Computed properties of SrNiBr6 (R-3m)

SrNiBr6 was built from SrNiF6 (R-3m) by replacing F by Br.

How was it computed?
We optimised the atoms and lattice with plane-wave r2SCAN in our DFT code, keeping the symmetry. For comparison we relaxed it with PBEsol (our DFT code).

Computing times, on virtual CPUs of a shared AMD EPYC server
Method | k-points | One run
r2SCAN (our DFT code) | 7×7×7 | 59 s on 1 CPU
PBEsol (our DFT code) | 7×7×7 | 44 s on 1 CPU
r2SCAN (our DFT code, second run) | 7×7×7 | 32 s on 1 CPU
HSEsol (our DFT code) | 7×7×7 | 66 s on 8 CPUs
HSE06 (our DFT code) | 7×7×7 | 52 s on 12 CPUs
PBEsol+DMFT (w2dynamics) | 6×6×6 | not given
One run is the wall time to compute the 8-atom cell from scratch, at fixed geometry with those k-points, plus any analysis of its bands, orbitals and charges, which differs between methods. DMFT's k-points and times are for primitive cells, which can have fewer atoms, and one run covers its bands and all the iterations of its loop.

The cell's proportions changed by 27% as it relaxed. A machine-learned potential finds that this structure, once disturbed, distorts and gains at least 25 meV per atom. The properties listed below are for a state with no moment on Ni. The formation energy's elemental references include the Br2 molecule. The density of states is a broadened average over interpolated bands, and can be 20% or more from the value at the Fermi level itself.

Where are the atoms?
The crystal is trigonal (R-3m). Its primitive cell in JSON:
{"lattice_angstrom": [[5.2896, 3.054, 2.5158], [-5.2896, 3.054, 2.5158], [0.0, -6.1079, 2.5158]], "species": ["Br", "Br", "Br", "Br", "Br", "Br", "Ni", "Sr"], "fractional": [[0.7902, 0.4668, 0.7902], [0.2098, 0.5332, 0.2098], [0.7902, 0.7902, 0.4668], [0.2098, 0.2098, 0.5332], [0.4668, 0.7902, 0.7902], [0.5332, 0.2098, 0.2098], [0.5, 0.5, 0.5], [0.0, 0.0, 0.0]]}

What does the calculation predict?
Property | r2SCAN | PBEsol
Formation energy (eV/atom) | −1.159 | −1.046
Volume per atom (Å³) | 30.48 | 28.13
Bulk modulus (GPa) | 13 | 17
Density of states at E_F (states/eV per atom) | 0.20 | 0.29

It has no band gap in r2SCAN, and the states at the Fermi level are mainly Br p and Ni d. The hybrid HSE06 in our DFT code disagrees on the volume per atom, giving 34.74 Å³. LDA in the program Quantum ESPRESSO disagrees on the volume per atom, giving 25.78 Å³. Dynamical mean-field theory (PBEsol+DMFT in w2dynamics; U = 8.9 eV and J = 0.93 eV on Ni d; a static U of 3 eV on Br p) describes the paramagnet at 600 K. Such results depend on U and J, and some true Mott insulators stay metals. The paramagnet is a semimetal, or has a gap too narrow to survive at this temperature. It has no large unscreened d moment.

What is known of its stability?
At 0 K, PBEsol finds it unstable, with imaginary vibration at the zone centre (down to 38i cm⁻¹).